Relaxed structures: In3P2As

One point defect at a time was put into In3P2As: As vacancy; As-on-In antisite (next to 4 P). The perfect cell has 30 atoms. Its lattice was held, and the atoms relaxed.

A neutral As vacancy in In3P2As (I-4m2), 30-atom cell, spin-polarized, relaxed in PBE (GPAW):
{"group": "I-4", "cell": {"a": 9.527, "c": 18.036}, "sites": [["As", "8g", 0.1215, 0.1944, 0.2535], ["In", "2b", 0, 0, 0.5], ["In", "4e", 0, 0, 0.1664], ["In", "8g", 0.0815, 0.662, 0.6633], ["In", "8g", 0.0943, 0.7042, 0.3357], ["In", "8g", 0.1043, 0.7032, 0.0031], ["P", "4f", 0, 0.5, 0.083], ["P", "8g", 0.0925, 0.2011, 0.9173], ["P", "8g", 0.1006, 0.2017, 0.5812]]}

A neutral As-on-In antisite (next to 4 P) in In3P2As (I-4m2), 30-atom cell, relaxed in PBE (GPAW):
{"group": "I-4", "cell": {"a": 9.527, "c": 18.036}, "sites": [["As", "2a", 0, 0, 0], ["As", "2c", 0, 0.5, 0.25], ["As", "8g", 0.1011, 0.2003, 0.7492], ["In", "4e", 0, 0, 0.3374], ["In", "8g", 0.098, 0.7006, 0.8374], ["In", "8g", 0.1006, 0.7002, 0.1627], ["In", "8g", 0.1009, 0.7003, 0.5005], ["P", "4f", 0, 0.5, 0.5812], ["P", "8g", 0.0989, 0.1977, 0.0805], ["P", "8g", 0.0989, 0.2005, 0.4188]]}
